Relaxed structures: WMo2S6

Biaxial strain was applied to a sheet of WMo2S6 in its plane. Positive strain is tensile. Only the atoms relaxed in the strained cells.

A sheet of WMo2S6, relaxed in HSE06:
9
Lattice="2.7315 -4.7311 0 2.7315 4.7311 0 0 0 16.1532" pbc="T T F"
S 2.732 -1.578 6.526
S 0 0.001 6.526
S 2.731 1.577 6.526
Mo 0.911 -1.577 8.076
Mo 3.642 0 8.076
W 0.911 1.577 8.076
S 2.732 -1.578 9.627
S 0 0.001 9.627
S 2.731 1.577 9.627

A sheet of WMo2S6, +1.5% biaxial strain in its plane, relaxed in HSE06:
9
Lattice="2.7727 -4.8025 0 2.7727 4.8025 0 0 0 16.1532" pbc="T T F"
S 2.774 -1.603 6.542
S 0.001 0.002 6.542
S 2.77 1.601 6.542
Mo 0.924 -1.601 8.076
Mo 3.697 0 8.076
W 0.924 1.601 8.076
S 2.774 -1.603 9.611
S 0.001 0.002 9.611
S 2.77 1.601 9.611

A sheet of WMo2S6, +1.5% biaxial strain in its plane, relaxed in PBEsol:
9
Lattice="2.7628 -4.7853 0 2.7628 4.7853 0 0 0 16.1532" pbc="T T F"
S 2.764 -1.597 6.532
S 0.001 0.002 6.532
S 2.76 1.595 6.532
Mo 0.921 -1.595 8.076
Mo 3.684 0 8.076
W 0.921 1.595 8.076
S 2.764 -1.597 9.621
S 0.001 0.002 9.621
S 2.76 1.595 9.621

A sheet of WMo2S6, +1.5% biaxial strain in its plane, relaxed in r2SCAN:
9
Lattice="2.7988 -4.8476 0 2.7988 4.8476 0 0 0 16.1532" pbc="T T F"
S 2.802 -1.622 6.538
S 0.004 0.006 6.538
S 2.792 1.616 6.538
Mo 0.933 -1.616 8.076
Mo 3.732 0 8.076
W 0.933 1.616 8.076
S 2.802 -1.622 9.615
S 0.004 0.006 9.615
S 2.792 1.616 9.615

A sheet of WMo2S6, +3% biaxial strain in its plane, relaxed in HSE06:
9
Lattice="2.8137 -4.8735 0 2.8137 4.8735 0 0 0 16.1532" pbc="T T F"
S 2.816 -1.629 6.556
S 0.002 0.004 6.556
S 2.809 1.624 6.556
Mo 0.938 -1.625 8.076
Mo 3.752 0 8.076
W 0.938 1.625 8.076
S 2.816 -1.629 9.597
S 0.002 0.004 9.597
S 2.809 1.624 9.597

A sheet of WMo2S6, +3% biaxial strain in its plane, relaxed in PBEsol:
9
Lattice="2.8036 -4.856 0 2.8036 4.856 0 0 0 16.1532" pbc="T T F"
S 2.806 -1.622 6.548
S 0.002 0.004 6.548
S 2.799 1.619 6.548
Mo 0.935 -1.619 8.076
Mo 3.738 0 8.076
W 0.935 1.619 8.076
S 2.806 -1.622 9.605
S 0.002 0.004 9.605
S 2.799 1.619 9.605

A sheet of WMo2S6, +3% biaxial strain in its plane, relaxed in r2SCAN:
9
Lattice="2.8401 -4.9193 0 2.8402 4.9193 0 0 0 16.1532" pbc="T T F"
S 2.845 -1.648 6.552
S 0.005 0.008 6.552
S 2.831 1.64 6.552
Mo 0.947 -1.64 8.076
Mo 3.787 0 8.076
W 0.947 1.64 8.076
S 2.845 -1.648 9.601
S 0.005 0.008 9.601
S 2.831 1.64 9.601

A sheet of WMo2S6, +4.5% biaxial strain in its plane, relaxed in HSE06:
9
Lattice="2.8547 -4.9445 0 2.8547 4.9445 0 0 0 16.1532" pbc="T T F"
S 2.858 -1.654 6.57
S 0.004 0.006 6.57
S 2.847 1.648 6.57
Mo 0.952 -1.648 8.076
Mo 3.806 0 8.076
W 0.952 1.648 8.076
S 2.858 -1.654 9.583
S 0.004 0.006 9.583
S 2.847 1.648 9.583

A sheet of WMo2S6, +4.5% biaxial strain in its plane, relaxed in PBEsol:
9
Lattice="2.8445 -4.9268 0 2.8445 4.9268 0 0 0 16.1532" pbc="T T F"
S 2.848 -1.648 6.563
S 0.003 0.005 6.563
S 2.838 1.642 6.563
Mo 0.948 -1.642 8.076
Mo 3.793 0 8.076
W 0.948 1.642 8.076
S 2.848 -1.648 9.59
S 0.003 0.005 9.59
S 2.838 1.642 9.59

A sheet of WMo2S6, +4.5% biaxial strain in its plane, relaxed in r2SCAN:
9
Lattice="2.8815 -4.9909 0 2.8815 4.9909 0 0 0 16.1532" pbc="T T F"
S 2.887 -1.674 6.566
S 0.006 0.01 6.566
S 2.87 1.664 6.566
Mo 0.961 -1.664 8.076
Mo 3.842 0 8.076
W 0.961 1.664 8.076
S 2.887 -1.674 9.587
S 0.006 0.01 9.587
S 2.87 1.664 9.587
